Relaxed structures: CdZnS2

In CdZnS2, every Zn atom was replaced by Mg or Sn. Each began in the structure of CdZnS2, and the atoms and the lattice relaxed within its symmetry.

CdZnS2 (R3m), relaxed in PBEsol (Quantum ESPRESSO):
{"group": "R3m", "cell": {"a": 3.934, "c": 19.533}, "sites": [["Cd", "3a", 0, 0, 0.9978], ["S", "3a", 0, 0, 0.3824], ["S", "3a", 0, 0, 0.8694], ["Zn", "3a", 0, 0, 0.5005]]}

CdMgS2 (R3m), relaxed in PBEsol (Quantum ESPRESSO):
{"group": "R3m", "cell": {"a": 4.059, "c": 19.786}, "sites": [["Cd", "3a", 0, 0, 0.0009], ["Mg", "3a", 0, 0, 0.4988], ["S", "3a", 0, 0, 0.1282], ["S", "3a", 0, 0, 0.6221]]}

CdSnS2 (R3m), unstable to distortion according to a learned potential, relaxed in PBEsol (Quantum ESPRESSO):
{"group": "R3m", "cell": {"a": 4.077, "c": 23.557}, "sites": [["Cd", "3a", 0, 0, 0.9986], ["S", "3a", 0, 0, 0.366], ["S", "3a", 0, 0, 0.8876], ["Sn", "3a", 0, 0, 0.4978]]}

CdSnS2 (R3m), held on the lattice of CdZnS2, relaxed in PBEsol (Quantum ESPRESSO):
{"group": "R3m", "cell": {"a": 3.933, "c": 19.529}, "sites": [["Cd", "3a", 0, 0, 0.0447], ["S", "3a", 0, 0, 0.3257], ["S", "3a", 0, 0, 0.8895], ["Sn", "3a", 0, 0, 0.4901]]}
